Relaxed structures: Ga2S3

In Ga2S3, one Ga atom in 12 (site 2 of 2) was replaced by Ge, In or Pb. All runs used one cell of 30 atoms, in which the atoms and the lattice relaxed.

Ga2S3 (P61), relaxed in r2SCAN+rVV10:
{"group": "P6_1", "cell": {"a": 6.411, "c": 18.065}, "sites": [["Ga", "6a", 0.0066, 0.3317, 0], ["Ga", "6a", 0.0158, 0.3619, 0.6639], ["S", "6a", 0.0016, 0.3504, 0.8717], ["S", "6a", 0.0058, 0.6731, 0.711], ["S", "6a", 0.0075, 0.3277, 0.5365]]}

Ge substituting for Ga (site 2 of 2) in Ga2S3 (P61), 1 in 12, relaxed in r2SCAN:
30
Lattice="6.499 0.0222 -0.0258 -3.2302 5.6093 -0.0246 -0.0723 -0.1213 18.2605" pbc="T T T"
S 4.225 3.718 0.635
S 1.016 5.611 0.674
S 0.99 1.881 0.812
Ga 4.328 3.572 2.946
Ga 4.356 0.037 3.019
S 2.14 3.691 3.705
S -1.108 5.516 3.657
S 5.347 1.83 3.83
Ga 2.178 3.807 6.025
Ga -0.913 5.522 5.964
S 1.178 1.812 6.707
S -2.117 3.702 6.74
S 1.104 5.547 6.846
Ga 1.281 1.974 9.02
Ga -2.181 3.783 9.057
S -0.946 1.921 9.668
S 2.22 0.012 9.859
S 2.279 3.739 9.875
Ge -1.143 1.908 12.103
Ga -1.173 5.509 12.161
S 1.135 1.892 12.93
S -2.219 3.706 12.93
S 1.019 5.432 12.877
Ga 1.005 1.666 15.242
Ga 0.833 5.51 15.169
S 5.282 1.763 15.897
S 2.027 3.648 15.906
S -1.197 5.502 16.025
Ga 5.372 1.725 18.224
Ga 1.922 3.521 18.211

Ge substituting for Ga (site 2 of 2) in Ga2S3 (P61), 1 in 12, relaxed in PBEsol:
30
Lattice="6.4247 0.0194 -0.012 -3.1956 5.5553 -0.0221 -0.0335 -0.0909 18.0774" pbc="T T T"
S 4.211 3.733 0.631
S 4.147 0.011 0.678
S 1.006 1.831 0.811
Ga 4.286 3.542 2.938
Ga 4.31 0.037 2.999
S -1.122 5.508 3.627
S 2.086 3.609 3.664
S 5.332 1.812 3.819
Ga -0.908 5.469 5.931
Ga 2.153 3.762 5.986
S 1.101 1.789 6.649
S -2.066 3.605 6.673
S 1.115 5.529 6.805
Ga 1.253 1.946 8.954
Ga -2.159 3.739 8.991
S -0.967 1.851 9.628
S 2.26 0.005 9.738
S 2.216 3.737 9.803
Ge -1.097 1.925 12.044
Ga -1.134 5.493 12.04
S 1.069 5.349 12.722
S 1.219 1.976 12.776
S 4.188 3.746 12.793
Ga 0.882 5.481 15.012
Ga 1.057 1.691 15.081
S 5.253 1.824 15.713
S 2.116 3.652 15.74
S -1.149 5.449 15.868
Ga 1.951 3.525 18.039
Ga -1.073 1.723 18.055

Ge substituting for Ga (site 2 of 2) in Ga2S3 (P61), 1 in 12, relaxed in r2SCAN+rVV10:
30
Lattice="6.4307 0.0206 -0.021 -3.1975 5.5586 -0.0235 -0.0586 -0.1097 18.1556" pbc="T T T"
S 4.211 3.72 0.635
S 0.976 5.563 0.663
S 1.007 1.834 0.802
Ga 4.293 3.551 2.94
Ga 4.314 0.043 3.004
S -1.113 5.506 3.642
S 2.101 3.634 3.681
S 5.335 1.82 3.81
Ga -0.911 5.486 5.943
Ga 2.15 3.775 5.998
S 1.12 1.802 6.678
S -2.08 3.641 6.701
S 4.308 -0.02 6.832
Ga 1.253 1.954 8.984
Ga -2.164 3.745 9.015
S -0.966 1.869 9.64
S 2.232 0.009 9.794
S 2.223 3.739 9.824
Ge -1.129 1.892 12.062
Ga -1.157 5.461 12.091
S 1.161 1.913 12.843
S 4.197 3.705 12.839
S 1.034 5.344 12.797
Ga 0.848 5.457 15.083
Ga 1.02 1.661 15.15
S 5.231 1.782 15.793
S 2.068 3.622 15.813
S -1.183 5.428 15.929
Ga -1.096 1.703 18.138
Ga 1.931 3.502 18.112

In substituting for Ga (site 2 of 2) in Ga2S3 (P61), 1 in 12, relaxed in r2SCAN:
30
Lattice="6.5192 0.0014 -0.0082 -3.2584 5.6573 -0.0126 -0.023 -0.0538 18.2318" pbc="T T T"
S 4.234 3.726 0.646
S 4.291 0 0.708
S 0.982 1.932 0.834
Ga 4.387 0.03 3.024
Ga 4.338 3.58 2.956
S 2.147 3.728 3.711
S -1.111 5.542 3.658
S 5.34 1.836 3.859
Ga 2.17 3.813 6.029
Ga -0.926 5.55 5.965
S 1.192 1.799 6.691
S -2.146 3.738 6.735
S 1.084 5.537 6.867
Ga 1.273 1.952 9.002
Ga -2.198 3.796 9.049
S -0.974 1.899 9.614
S 2.211 -0.006 9.843
S 2.285 3.695 9.897
In -1.142 2.034 12.1
Ga -1.182 5.614 12.173
S 1.043 5.563 12.846
S 1.221 1.96 12.921
S -2.282 3.92 13.016
Ga 4.163 -0.008 15.168
Ga 1.103 1.757 15.226
S 5.395 1.839 15.879
S 2.08 3.77 15.892
S 2.164 0.031 16.09
Ga -1.075 1.804 18.216
Ga 1.975 3.629 18.193

In substituting for Ga (site 2 of 2) in Ga2S3 (P61), 1 in 12, relaxed in PBEsol:
30
Lattice="6.4467 0.0013 -0.0061 -3.2223 5.5954 -0.0125 -0.0171 -0.0501 18.1018" pbc="T T T"
S 4.212 3.736 0.639
S 4.181 0.006 0.688
S 0.989 1.875 0.839
Ga 4.292 3.545 2.945
Ga 4.337 0.028 3.004
S -1.128 5.527 3.63
S 2.089 3.636 3.669
S 5.321 1.814 3.849
Ga -0.917 5.491 5.933
Ga 2.149 3.765 5.986
S 1.123 1.776 6.642
S -2.094 3.639 6.673
S 1.096 5.51 6.833
Ga 1.253 1.928 8.949
Ga -2.171 3.75 8.988
S -0.99 1.826 9.55
S 2.249 -0.012 9.755
S 2.24 3.686 9.849
In -1.123 2.017 12.027
Ga 2.064 -0.033 12.093
S 1.065 5.464 12.747
S 1.248 1.992 12.812
S 4.153 3.89 12.925
Ga 4.128 -0.008 15.064
Ga 1.098 1.746 15.115
S 5.317 1.876 15.748
S 2.12 3.737 15.773
S 2.127 0.003 15.991
Ga -1.063 1.79 18.083
Ga 1.963 3.595 18.071

In substituting for Ga (site 2 of 2) in Ga2S3 (P61), 1 in 12, relaxed in r2SCAN+rVV10:
30
Lattice="6.4496 0.0015 -0.0075 -3.2235 5.5962 -0.0124 -0.0208 -0.0516 18.155" pbc="T T T"
S 4.218 3.723 0.648
S 4.211 0.001 0.7
S 1 1.871 0.823
Ga 4.343 0.036 3.013
Ga 4.301 3.555 2.952
S -1.117 5.528 3.646
S 2.107 3.659 3.689
S 5.332 1.823 3.838
Ga -0.924 5.505 5.948
Ga 2.143 3.776 6.004
S 1.13 1.788 6.668
S -2.108 3.668 6.702
S 1.091 5.525 6.831
Ga 1.242 1.934 8.974
Ga -2.182 3.754 9.014
S -0.995 1.841 9.581
S 2.222 -0.007 9.794
S 2.229 3.695 9.855
In -1.133 2.003 12.059
Ga -1.165 5.551 12.119
S 1.05 5.464 12.793
S 1.23 1.964 12.861
S 4.155 3.88 12.952
Ga 4.129 -0.023 15.108
Ga 1.099 1.733 15.162
S 5.324 1.849 15.803
S 2.107 3.723 15.829
S 2.125 -0.015 16.017
Ga -1.057 1.787 18.138
Ga 1.971 3.59 18.124

Pb substituting for Ga (site 2 of 2) in Ga2S3 (P61), 1 in 12, spin-polarized, relaxed in r2SCAN:
30
Lattice="6.5453 0.0413 -0.0892 -3.2372 5.7166 0.0074 -0.2492 -0.1225 18.3436" pbc="T T T"
Ga 1.968 3.717 -0.05
S 4.222 3.749 0.588
S 4.303 0.023 0.654
S 0.939 1.995 0.871
Ga 4.375 3.623 2.894
Ga 4.391 0.054 2.959
S -1.08 5.562 3.633
S 2.184 3.812 3.661
S 5.312 1.858 3.838
Ga -0.86 5.622 5.931
Ga 2.225 3.871 5.969
S 1.317 1.834 6.667
S -2.111 3.835 6.712
S 1.119 5.535 6.895
Ga 1.379 1.961 8.99
Ga -2.096 3.838 9.005
S -0.867 1.943 9.432
S 2.162 -0.029 9.962
S 2.493 3.619 9.953
Pb 4.891 2.078 11.97
Ga 1.784 -0.033 12.312
S 0.935 1.978 12.993
S 0.746 5.463 12.999
S -2.517 4.074 13.376
Ga 0.807 1.731 15.28
Ga 0.622 5.635 15.278
S 5.128 1.779 15.917
S 1.772 3.739 16.001
S 1.868 0.037 16.222
Ga 5.218 1.769 18.237

Pb substituting for Ga (site 2 of 2) in Ga2S3 (P61), 1 in 12, spin-polarized, relaxed in PBEsol:
30
Lattice="6.4202 0.0688 -0.1095 -3.151 5.6744 0.0105 -0.3038 -0.1461 18.1882" pbc="T T T"
Ga 1.943 3.684 -0.057
S 4.196 3.76 0.559
S 0.994 5.695 0.615
S 1.002 1.886 0.821
Ga 4.283 0.05 2.92
Ga 4.307 3.601 2.866
S 2.104 3.729 3.594
S -1.096 5.551 3.595
S 5.271 1.832 3.781
Ga 2.193 3.827 5.91
Ga -0.837 5.59 5.894
S 1.234 1.823 6.617
S -2.01 3.734 6.628
S 1.156 5.539 6.834
Ga 1.328 1.914 8.948
Ga -2.027 3.764 8.924
S -0.89 1.847 9.397
S 2.425 3.626 9.87
S -1.004 5.608 9.907
Pb 4.541 2.233 11.858
Ga 1.713 0.018 12.244
S 0.848 2.062 12.799
S 0.797 5.44 12.825
S -2.372 4.183 13.589
Ga 0.697 1.757 15.052
Ga 0.616 5.573 15.075
S 4.921 1.796 15.756
S 1.733 3.685 15.845
S 1.706 -0.031 15.949
Ga 5.071 1.712 18.068

Pb substituting for Ga (site 2 of 2) in Ga2S3 (P61), 1 in 12, spin-polarized, relaxed in r2SCAN+rVV10:
30
Lattice="6.458 0.0419 -0.0912 -3.193 5.6547 0.0121 -0.2528 -0.1099 18.2696" pbc="T T T"
Ga 1.956 3.675 -0.044
S 4.204 0.023 0.642
S 4.201 3.749 0.588
S 0.965 1.923 0.854
Ga 4.334 0.059 2.946
Ga 4.328 3.596 2.889
S 2.132 3.736 3.64
S -1.089 5.55 3.627
S 5.3 1.843 3.811
Ga 2.192 3.829 5.945
Ga -0.857 5.578 5.919
S 1.246 1.823 6.652
S -2.059 3.755 6.68
S 1.131 5.526 6.861
Ga 1.342 1.939 8.972
Ga -2.074 3.788 8.972
S -0.893 1.87 9.409
S 2.172 -0.036 9.92
S 2.421 3.628 9.917
Pb 4.779 2.077 11.931
Ga 1.752 -0.026 12.261
S 0.925 1.996 12.922
S 0.757 5.384 12.942
S -2.504 4.056 13.38
Ga 0.789 1.73 15.204
Ga 0.618 5.576 15.214
S 5.03 1.807 15.843
S 1.788 3.706 15.938
S 1.812 0.009 16.139
Ga 5.146 1.759 18.16
